Relaxed structures: Ni5PdSi3

In Ni5PdSi3, every Pd atom was replaced by Co or Pt. Each began in the structure of Ni5PdSi3, and the atoms and the lattice relaxed within its symmetry.

Ni5PdSi3 (Amm2), relaxed in r2SCAN:
{"group": "Amm2", "cell": {"a": 2.882, "b": 11.047, "c": 6.441}, "sites": [["Ni", "2a", 0, 0, 0.6305], ["Ni", "4d", 0, 0.196, 0.1826], ["Ni", "4e", 0.5, 0.1422, 0.8606], ["Pd", "2b", 0.5, 0, 0.2827], ["Si", "2a", 0, 0, 0.9856], ["Si", "4e", 0.5, 0.17, 0.5074]]}

Ni5PdSi3 (Amm2), relaxed in PBEsol:
{"group": "Amm2", "cell": {"a": 2.847, "b": 11.087, "c": 6.449}, "sites": [["Ni", "2a", 0, 0, 0.6317], ["Ni", "4d", 0, 0.1947, 0.1825], ["Ni", "4e", 0.5, 0.1434, 0.8593], ["Pd", "2b", 0.5, 0, 0.2848], ["Si", "2a", 0, 0, 0.9861], ["Si", "4e", 0.5, 0.17, 0.5069]]}

Ni5PdSi3 (Amm2), relaxed in r2SCAN+rVV10:
{"group": "Amm2", "cell": {"a": 2.854, "b": 11.062, "c": 6.437}, "sites": [["Ni", "2a", 0, 0, 0.631], ["Ni", "4d", 0, 0.1954, 0.1828], ["Ni", "4e", 0.5, 0.1429, 0.8601], ["Pd", "2b", 0.5, 0, 0.2834], ["Si", "2a", 0, 0, 0.9853], ["Si", "4e", 0.5, 0.17, 0.5072]]}

CoNi5Si3 (Amm2), relaxed in PBEsol:
{"group": "Amm2", "cell": {"a": 2.676, "b": 11.103, "c": 6.418}, "sites": [["Co", "2b", 0.5, 0, 0.2905], ["Ni", "2a", 0, 0, 0.6304], ["Ni", "4d", 0, 0.1893, 0.1842], ["Ni", "4e", 0.5, 0.1449, 0.8553], ["Si", "2a", 0, 0, 0.0043], ["Si", "4e", 0.5, 0.1651, 0.498]]}

CoNi5Si3 (Amm2), relaxed in r2SCAN+rVV10:
{"group": "Amm2", "cell": {"a": 2.672, "b": 11.087, "c": 6.405}, "sites": [["Co", "2b", 0.5, 0, 0.2897], ["Ni", "2a", 0, 0, 0.6299], ["Ni", "4d", 0, 0.1897, 0.1844], ["Ni", "4e", 0.5, 0.1445, 0.8557], ["Si", "2a", 0, 0, 0.0041], ["Si", "4e", 0.5, 0.1651, 0.498]]}

Ni5PtSi3 (Amm2), relaxed in r2SCAN:
{"group": "Amm2", "cell": {"a": 3.257, "b": 10.408, "c": 6.234}, "sites": [["Ni", "2a", 0, 0, 0.6216], ["Ni", "4d", 0, 0.2059, 0.18], ["Ni", "4e", 0.5, 0.1325, 0.8686], ["Pt", "2b", 0.5, 0, 0.2687], ["Si", "2a", 0, 0, 0.9884], ["Si", "4e", 0.5, 0.1703, 0.512]]}

Ni5PtSi3 (Amm2), relaxed in PBEsol (doubtful: it relaxed to a cell whose proportions differ from the given one's by over 8%):
{"group": "Amm2", "cell": {"a": 3.087, "b": 10.695, "c": 6.311}, "sites": [["Ni", "2a", 0, 0, 0.6265], ["Ni", "4d", 0, 0.201, 0.1814], ["Ni", "4e", 0.5, 0.137, 0.8643], ["Pt", "2b", 0.5, 0, 0.276], ["Si", "2a", 0, 0, 0.9872], ["Si", "4e", 0.5, 0.1707, 0.5094]]}

Ni5PtSi3 (Amm2), relaxed in r2SCAN+rVV10:
{"group": "Amm2", "cell": {"a": 3.23, "b": 10.417, "c": 6.225}, "sites": [["Ni", "2a", 0, 0, 0.6216], ["Ni", "4d", 0, 0.2052, 0.1811], ["Ni", "4e", 0.5, 0.1328, 0.8681], ["Pt", "2b", 0.5, 0, 0.2691], ["Si", "2a", 0, 0, 0.9879], ["Si", "4e", 0.5, 0.1705, 0.5115]]}
